Relaxed structures: Ti2Si3C5

In Ti2Si3C5, every Si atom was replaced by Ge or Sn. Each began in the structure of Ti2Si3C5, and the atoms and the lattice relaxed within its symmetry.

Ti2Si3C5 (R3m), relaxed in r2SCAN:
{"group": "R3m", "cell": {"a": 3.163, "c": 39.48}, "sites": [["C", "3a", 0, 0, 0.005], ["C", "3a", 0, 0, 0.1315], ["C", "3a", 0, 0, 0.4016], ["C", "3a", 0, 0, 0.5999], ["C", "3a", 0, 0, 0.8614], ["Si", "3a", 0, 0, 0.0833], ["Si", "3a", 0, 0, 0.353], ["Si", "3a", 0, 0, 0.8137], ["Ti", "3a", 0, 0, 0.5483], ["Ti", "3a", 0, 0, 0.9523]]}

Ti2Ge3C5 (R3m), relaxed in PBEsol:
{"group": "R3m", "cell": {"a": 3.261, "c": 40.031}, "sites": [["C", "3a", 0, 0, 0.1345], ["C", "3a", 0, 0, 0.3998], ["C", "3a", 0, 0, 0.5993], ["C", "3a", 0, 0, 0.8672], ["C", "3a", 0, 0, 0.9987], ["Ge", "3a", 0, 0, 0.1841], ["Ge", "3a", 0, 0, 0.6496], ["Ge", "3a", 0, 0, 0.9168], ["Ti", "3a", 0, 0, 0.0501], ["Ti", "3a", 0, 0, 0.4501]]}

Ti2Sn3C5 (R3m), relaxed in PBEsol:
{"group": "R3m", "cell": {"a": 3.523, "c": 40.573}, "sites": [["C", "3a", 0, 0, 0.0069], ["C", "3a", 0, 0, 0.123], ["C", "3a", 0, 0, 0.3995], ["C", "3a", 0, 0, 0.6016], ["C", "3a", 0, 0, 0.8632], ["Sn", "3a", 0, 0, 0.1779], ["Sn", "3a", 0, 0, 0.656], ["Sn", "3a", 0, 0, 0.9173], ["Ti", "3a", 0, 0, 0.0571], ["Ti", "3a", 0, 0, 0.4475]]}

Ti2Ge3C5 (R3m), held on the lattice of Ti2Si3C5, relaxed in r2SCAN:
{"group": "R3m", "cell": {"a": 3.163, "c": 39.48}, "sites": [["C", "3a", 0, 0, 0.0019], ["C", "3a", 0, 0, 0.1325], ["C", "3a", 0, 0, 0.4007], ["C", "3a", 0, 0, 0.6001], ["C", "3a", 0, 0, 0.8645], ["Ge", "3a", 0, 0, 0.0833], ["Ge", "3a", 0, 0, 0.351], ["Ge", "3a", 0, 0, 0.8156], ["Ti", "3a", 0, 0, 0.5497], ["Ti", "3a", 0, 0, 0.9508]]}

Ti2Ge3C5 (R3m), held on the lattice of Ti2Si3C5, relaxed in PBEsol:
{"group": "R3m", "cell": {"a": 3.153, "c": 39.372}, "sites": [["C", "3a", 0, 0, 0.1352], ["C", "3a", 0, 0, 0.3999], ["C", "3a", 0, 0, 0.5995], ["C", "3a", 0, 0, 0.8675], ["C", "3a", 0, 0, 0.9983], ["Ge", "3a", 0, 0, 0.1843], ["Ge", "3a", 0, 0, 0.6492], ["Ge", "3a", 0, 0, 0.9167], ["Ti", "3a", 0, 0, 0.0494], ["Ti", "3a", 0, 0, 0.45]]}
